Relaxed structures: V3B4

Biaxial strain was applied to V3B4 in the (010) plane. Positive strain is tensile. The atoms and the rest of the lattice relaxed, so that the only stress is the imposed one.

V3B4 (Immm), -2% biaxial strain in the (010) plane, relaxed in r2SCAN (VASP):
{"group": "Immm", "cell": {"a": 2.91, "b": 3.065, "c": 12.9}, "sites": [["B", "4i", 0, 0, 0.3624], ["B", "4j", 0, 0.5, 0.0657], ["V", "2b", 0, 0.5, 0.5], ["V", "4i", 0, 0, 0.1871]]}

V3B4 (Immm), -2% biaxial strain in the (010) plane, relaxed in PBEsol (VASP):
{"group": "Immm", "cell": {"a": 2.902, "b": 3.043, "c": 12.863}, "sites": [["B", "4i", 0, 0, 0.3622], ["B", "4j", 0, 0.5, 0.0658], ["V", "2b", 0, 0.5, 0.5], ["V", "4i", 0, 0, 0.1872]]}

V3B4 (Immm), -1% biaxial strain in the (010) plane, relaxed in r2SCAN (VASP):
{"group": "Immm", "cell": {"a": 2.94, "b": 3.046, "c": 13.032}, "sites": [["B", "4i", 0, 0, 0.3629], ["B", "4j", 0, 0.5, 0.0656], ["V", "2b", 0, 0.5, 0.5], ["V", "4i", 0, 0, 0.1873]]}

V3B4 (Immm), -1% biaxial strain in the (010) plane, relaxed in PBEsol (VASP):
{"group": "Immm", "cell": {"a": 2.932, "b": 3.024, "c": 12.994}, "sites": [["B", "4i", 0, 0, 0.3627], ["B", "4j", 0, 0.5, 0.0657], ["V", "2b", 0, 0.5, 0.5], ["V", "4i", 0, 0, 0.1875]]}

V3B4 (Immm), +1% biaxial strain in the (010) plane, relaxed in r2SCAN (VASP):
{"group": "Immm", "cell": {"a": 3.0, "b": 3.012, "c": 13.295}, "sites": [["B", "4i", 0, 0, 0.3637], ["B", "4j", 0, 0.5, 0.0655], ["V", "2b", 0, 0.5, 0.5], ["V", "4i", 0, 0, 0.1877]]}

V3B4 (Immm), +1% biaxial strain in the (010) plane, relaxed in PBEsol (VASP):
{"group": "Immm", "cell": {"a": 2.989, "b": 2.991, "c": 13.257}, "sites": [["B", "4i", 0, 0, 0.3635], ["B", "4j", 0, 0.5, 0.4344], ["V", "2d", 0, 0.5, 0], ["V", "4i", 0, 0, 0.1878]]}

V3B4 (Immm), +2% biaxial strain in the (010) plane, relaxed in r2SCAN (VASP):
{"group": "Immm", "cell": {"a": 2.997, "b": 3.029, "c": 13.427}, "sites": [["B", "4i", 0, 0, 0.3641], ["B", "4j", 0, 0.5, 0.4346], ["V", "2d", 0, 0.5, 0], ["V", "4i", 0, 0, 0.1879]]}

V3B4 (Immm), +2% biaxial strain in the (010) plane, relaxed in PBEsol (VASP):
{"group": "Immm", "cell": {"a": 2.973, "b": 3.021, "c": 13.388}, "sites": [["B", "4i", 0, 0, 0.3639], ["B", "4j", 0, 0.5, 0.4345], ["V", "2d", 0, 0.5, 0], ["V", "4i", 0, 0, 0.188]]}

V3B4 (Immm), +2% biaxial strain in the (010) plane, other dimensions held, relaxed in r2SCAN (VASP):
{"group": "Immm", "cell": {"a": 3.029, "b": 3.029, "c": 13.427}, "sites": [["B", "4i", 0, 0, 0.364], ["B", "4j", 0, 0.5, 0.4346], ["V", "2d", 0, 0.5, 0], ["V", "4i", 0, 0, 0.1876]]}

V3B4 (Immm), +2% biaxial strain in the (010) plane, other dimensions held, relaxed in PBEsol (VASP):
{"group": "Immm", "cell": {"a": 3.006, "b": 3.021, "c": 13.388}, "sites": [["B", "4i", 0, 0, 0.3638], ["B", "4j", 0, 0.5, 0.4344], ["V", "2d", 0, 0.5, 0], ["V", "4i", 0, 0, 0.1877]]}
